Relaxed structures: CoNi3Si8

One point defect at a time was put into CoNi3Si8: Ni vacancy; Co interstitial. The perfect cell has 24 atoms. Its lattice was held, and the atoms relaxed.

A neutral Ni vacancy in CoNi3Si8 (Pm-3m), 24-atom cell, relaxed in PBE (VASP):
{"group": "I-42m", "cell": {"a": 7.647, "c": 10.815}, "sites": [["Co", "4c", 0, 0.5, 0], ["Ni", "2b", 0, 0, 0.5], ["Ni", "8i", 0.2276, 0.2276, 0.7606], ["Si", "16j", 0.0099, 0.2522, 0.3751], ["Si", "16j", 0.0211, 0.247, 0.1211]]}

A neutral Co interstitial in CoNi3Si8 (Pm-3m), 24-atom cell, relaxed in PBE (VASP):
{"group": "Fmm2", "cell": {"a": 10.815, "b": 10.815, "c": 10.815}, "sites": [["Co", "4a", 0, 0, 0.9899], ["Co", "8d", 0.2478, 0, 0.7394], ["Ni", "4a", 0, 0, 0.2466], ["Ni", "4a", 0, 0, 0.4912], ["Ni", "8b", 0.25, 0.25, 0.4903], ["Ni", "8c", 0, 0.2499, 0.2397], ["Si", "16e", 0.1234, 0.1225, 0.8646], ["Si", "16e", 0.1253, 0.1246, 0.6164], ["Si", "16e", 0.129, 0.1253, 0.1103], ["Si", "16e", 0.1322, 0.1283, 0.367]]}
